Relaxed structures: Au

The crystal structure of Au was changed from fcc to R-3m, bcc or hcp. The composition was held, and the atoms and the lattice relaxed within each structure's symmetry.

Au (Fm-3m), relaxed in vdW-DF3-opt2 (Quantum ESPRESSO):
{"group": "Fm-3m", "cell": {"a": 4.12}, "sites": [["Au", "4a", 0, 0, 0]]}

Au (R-3m), relaxed in vdW-DF3-opt2 (Quantum ESPRESSO):
{"group": "R-3m", "cell": {"a": 2.89, "c": 21.764}, "sites": [["Au", "3a", 0, 0, 0], ["Au", "6c", 0, 0, 0.2224]]}

Au (R-3m), relaxed in LDA (SIESTA):
{"group": "R-3m", "cell": {"a": 2.858, "c": 21.418}, "sites": [["Au", "3a", 0, 0, 0], ["Au", "6c", 0, 0, 0.2224]]}

Au (Im-3m), relaxed in vdW-DF3-opt2 (Quantum ESPRESSO):
{"group": "Im-3m", "cell": {"a": 3.274}, "sites": [["Au", "2a", 0, 0, 0]]}

Au (P63/mmc), relaxed in vdW-DF3-opt2 (Quantum ESPRESSO):
{"group": "P6_3/mmc", "cell": {"a": 2.885, "c": 4.855}, "sites": [["Au", "2c", "1/3", "2/3", 0.25]]}
